Ti3Mo3RuPt (R3)

This crystal was built from Nb3Mo3RuPt (R3; itself made from Mo3Ir by substitution) by replacing Nb by Ti.

Method
Structure relaxed by r2SCAN in our DFT code. Relaxed separately: PBEsol (our DFT code).

Computing times, on virtual CPUs of a shared AMD EPYC server
Method | k-points | One run
r2SCAN (our DFT code) | 8×8×8 | 77 s on 1 CPU
PBEsol (our DFT code) | 8×8×8 | 62 s on 1 CPU
LAK (VASP) | 8×8×8 | not given
HSE06 (our DFT code) | 7×7×7 | 85 s on 6 CPUs
HSE12s (our DFT code) | 7×7×7 | 1.7 min on 6 CPUs
One run is the wall time to compute the 8-atom cell from scratch, at fixed geometry with those k-points, plus any analysis of its bands, orbitals and charges, which differs between methods.

The resistivity is only the part that phonons cause in a perfect, ordered crystal, by the Boltzmann equation with harmonic phonons and no thermal expansion. In tests, half of 74 compounds measured 1.1 to 2 times r2SCAN's value, or 1.2 to 2.1 times PBEsol's, in part from their defects. A quarter measured more, carbides often several times as much, and a few about a third less than was computed. Spin-orbit coupling is left out, and can matter with Pt: in tests with Ta, W, Re, Ir and Pt, leaving it out put the resistivity 4 to 36% low. With a mean free path under about 3 nm a real metal's resistivity begins to saturate. That is left out, and may be why PBEsol puts titanium's and vanadium's about 25% high. Vanadium's is 60% high in r2SCAN, which makes its coupling too strong. The mean over directions is the inverse of the mean conductivity, and is near a polycrystal's value.

Structure
The crystal is trigonal, R3 (No. 146, hexagonal axes), with a = 7.023 Å, c = 8.649 Å. Its sites are Ti 9b (0.2510, 0.2472, 0.249); Mo 9b (0.4194, 0.0766, 0.083); Ru 3a (0, 0, 0.499); Pt 3a (0, 0, 0.004).

Properties
Property | Method and value
Formation energy (eV/atom) | r2SCAN gives −0.394, PBEsol gives −0.381
Volume per atom (Å³) | r2SCAN gives 15.39, PBEsol gives 15.08
Resistivity from phonons at 300 K (mean over directions), in μΩ cm | r2SCAN gives 74, PBEsol gives 68
Bulk modulus (GPa) | PBEsol gives 231

It has no band gap in r2SCAN, and the states at the Fermi level are mainly Mo d and Ti d. It has none in HSE06 or HSE12s either.

Stability
At 0 K, r2SCAN finds no imaginary vibration in a supercell of 64 atoms.